Relaxed structures: LaZn2GaAl

Hydrostatic pressure was applied to LaZn2GaAl. The atoms and the lattice relaxed at each pressure.

LaZn2GaAl (Imm2), at 2 GPa, relaxed in r2SCAN (VASP):
{"group": "Imm2", "cell": {"a": 4.21, "b": 4.224, "c": 10.767}, "sites": [["Al", "2b", 0, 0.5, 0.7507], ["Ga", "2a", 0, 0, 0.3905], ["La", "2a", 0, 0, 0.0012], ["Zn", "2a", 0, 0, 0.6202], ["Zn", "2b", 0, 0.5, 0.2517]]}

LaZn2GaAl (Imm2), at 2 GPa, relaxed in PBEsol (VASP):
{"group": "Imm2", "cell": {"a": 4.173, "b": 4.185, "c": 10.698}, "sites": [["Al", "2b", 0, 0.5, 0.7505], ["Ga", "2a", 0, 0, 0.3916], ["La", "2a", 0, 0, 0.0005], ["Zn", "2a", 0, 0, 0.6198], ["Zn", "2b", 0, 0.5, 0.2518]]}

LaZn2GaAl (Imm2), at 4 GPa, relaxed in r2SCAN (VASP):
{"group": "Imm2", "cell": {"a": 4.179, "b": 4.192, "c": 10.696}, "sites": [["Al", "2b", 0, 0.5, 0.7507], ["Ga", "2a", 0, 0, 0.3906], ["La", "2a", 0, 0, 0.0013], ["Zn", "2a", 0, 0, 0.6199], ["Zn", "2b", 0, 0.5, 0.2518]]}

LaZn2GaAl (Imm2), at 4 GPa, relaxed in PBEsol (VASP):
{"group": "Imm2", "cell": {"a": 4.143, "b": 4.153, "c": 10.633}, "sites": [["Al", "2b", 0, 0.5, 0.7505], ["Ga", "2a", 0, 0, 0.3916], ["La", "2a", 0, 0, 0.0006], ["Zn", "2a", 0, 0, 0.6196], ["Zn", "2b", 0, 0.5, 0.2519]]}

LaZn2GaAl (Imm2), at 8 GPa, relaxed in r2SCAN (VASP):
{"group": "Imm2", "cell": {"a": 4.128, "b": 4.136, "c": 10.57}, "sites": [["Al", "2b", 0, 0.5, 0.7508], ["Ga", "2a", 0, 0, 0.3906], ["La", "2a", 0, 0, 0.0014], ["Zn", "2a", 0, 0, 0.6197], ["Zn", "2b", 0, 0.5, 0.2517]]}

LaZn2GaAl (Imm2), at 8 GPa, relaxed in PBEsol (VASP):
{"group": "Imm2", "cell": {"a": 4.09, "b": 4.098, "c": 10.52}, "sites": [["Al", "2b", 0, 0.5, 0.7506], ["Ga", "2a", 0, 0, 0.3916], ["La", "2a", 0, 0, 0.0007], ["Zn", "2a", 0, 0, 0.6193], ["Zn", "2b", 0, 0.5, 0.2519]]}
